MgZnLa4O8 (Cmmm)

This crystal was built from MgSc2O4 (I4/mmm; itself made from MgLa2O4 by substitution) by replacing Sc by La, then replacing 50% of the Mg by Zn in an ordered pattern.

How was it computed?
The geometry is from PBEsol (Quantum ESPRESSO, 45 Ry cutoff) under symmetry constraints. Single-point runs followed with PBE+D3+U (VASP; U = 7.5 eV on Zn d). Values from the machine-learned potential SevenNet-l3i5 follow a separate relaxation.

Computing times, on virtual CPUs of a shared server
Method | k-points | One run
PBEsol (Quantum ESPRESSO) | 5×5×5 | 4.4 min on 8 CPUs
PBE+D3+U (VASP) | 5×5×5 | not given
revTPSS (VASP) | 5×5×5 | not given
SevenNet-l3i5 | n/a | 1.4 s on 1 CPU
One run is the wall time to compute the 14-atom cell from scratch, at fixed geometry with those k-points, plus any analysis of its bands, orbitals and charges, which differs between methods.

A machine-learned potential finds that this structure, once disturbed, distorts and gains at least 22 meV per atom.

Where are the atoms?
The crystal is orthorhombic (Cmmm). Its primitive cell in extended XYZ format, in Å:
14
Lattice="3.8777 3.8777 0 3.88 -3.88 0 -1.9389 -1.9389 -6.2571" pbc="T T T"
O 3.884 1.923 0
O 3.874 -1.925 0
O 5.803 0.004 0
O 1.955 -0.006 0
O 3.879 -0.001 -2.222
O 0 0 -2.274
O 1.939 1.939 -3.983
O 1.94 -1.94 -4.035
Zn 0 0 0
Mg 3.879 -0.001 0
La 3.879 -0.001 -4.539
La 0 0 -4.551
La 1.939 1.939 -1.706
La 1.94 -1.94 -1.718

What is known of its stability?
At 0 K, SevenNet-l3i5 finds it unstable, with imaginary vibration at the zone centre (down to 128i cm⁻¹).

What does the calculation predict?
Method | Band gap (eV) | Formation energy (eV/atom) | Volume per atom (Å³) | Harmonic-mean electron mass (m_e)
PBEsol | 1.44 | −3.027 | 13.45 | 0.546
PBE+D3+U | 2.28 | n/a | n/a | 0.576
SevenNet-l3i5 | n/a | −2.959 | 13.96 | n/a

In PBEsol the gap is direct in this ordered cell; the valence edge is mainly O p and Zn d; the conduction edge is mainly La d.